Relaxed structures: ZnGeN2

Films of ZnGeN2 with (11-20) faces were cut to different thicknesses. Each has the bulk's composition, and bare surfaces. Indices refer to the conventional cell of the ordered crystal (P3m1). The in-plane lattice was held at the bulk's, and all atoms relaxed.

The (11-20) surface of ZnGeN2 (P3m1), 4.8 Å film, relaxed in PBEsol (VASP):
12
Lattice="5.2886 0 0 0 5.4934 0 0 0 16.1752" pbc="T T F"
N 3.409 4.621 6.378
N 0.659 2.757 6.577
Zn 2.582 2.893 6.672
Ge 5.108 4.361 6.66
N 0.632 0.007 8.088
Zn 2.706 0.027 8.088
N 3.43 1.836 8.088
Ge 5.255 1.825 8.088
Zn 2.582 2.893 9.503
Ge 5.108 4.361 9.515
N 0.659 2.757 9.598
N 3.409 4.621 9.797

The (11-20) surface of ZnGeN2 (P3m1), 6.4 Å film, relaxed in PBEsol (VASP):
16
Lattice="5.2886 0 0 0 5.4934 0 0 0 17.7628" pbc="T T F"
N 3.405 4.619 6.291
N 0.68 2.798 6.693
Zn 2.601 2.921 6.741
Ge 5.073 4.373 6.721
Ge 5.216 1.795 8.039
N 0.618 5.481 8.046
Zn 2.69 5.492 7.975
N 3.41 1.819 8.109
N 0.618 2.734 9.717
Ge 5.216 4.542 9.724
N 3.41 4.566 9.653
Zn 2.69 2.746 9.787
Zn 2.601 0.174 11.022
Ge 5.073 1.626 11.042
N 0.68 0.052 11.07
N 3.405 1.873 11.472

The (11-20) surface of ZnGeN2 (P3m1), 7.9 Å film, relaxed in PBEsol (VASP):
20
Lattice="5.2886 0 0 0 5.4934 0 0 0 19.3504" pbc="T T F"
N 3.403 4.641 6.298
N 0.676 2.806 6.681
Zn 2.596 2.925 6.684
Ge 5.068 4.373 6.719
N 3.409 1.816 8.031
Zn 2.696 5.491 8.013
Ge 5.213 1.818 8.06
N 0.616 5.492 8.099
N 0.599 2.702 9.675
Zn 2.694 2.702 9.675
Ge 5.195 4.545 9.675
N 3.391 4.574 9.675
N 3.409 1.816 11.319
Ge 5.213 1.818 11.29
N 0.616 5.492 11.252
Zn 2.696 5.491 11.337
Ge 5.068 4.373 12.632
N 0.676 2.806 12.669
Zn 2.596 2.925 12.666
N 3.403 4.641 13.052

The (11-20) surface of ZnGeN2 (P3m1), 9.5 Å film, relaxed in PBEsol (VASP):
24
Lattice="5.2886 0 0 0 5.4934 0 0 0 20.938" pbc="T T F"
N 3.408 4.647 6.263
N 0.684 2.821 6.726
Zn 2.605 2.941 6.695
Ge 5.062 4.381 6.728
Zn 2.686 0.008 7.974
N 3.407 1.82 8.04
N 0.613 0.002 8.097
Ge 5.208 1.813 8.072
N 3.387 4.561 9.606
N 0.604 2.713 9.721
Zn 2.695 2.702 9.7
Ge 5.183 4.551 9.687
Zn 2.695 5.448 11.238
N 0.604 5.46 11.217
N 3.387 1.814 11.332
Ge 5.183 1.805 11.251
N 0.613 2.749 12.841
N 3.407 4.567 12.898
Ge 5.208 4.56 12.866
Zn 2.686 2.754 12.964
N 0.684 0.074 14.212
Zn 2.605 0.194 14.243
Ge 5.062 1.634 14.21
N 3.408 1.901 14.675
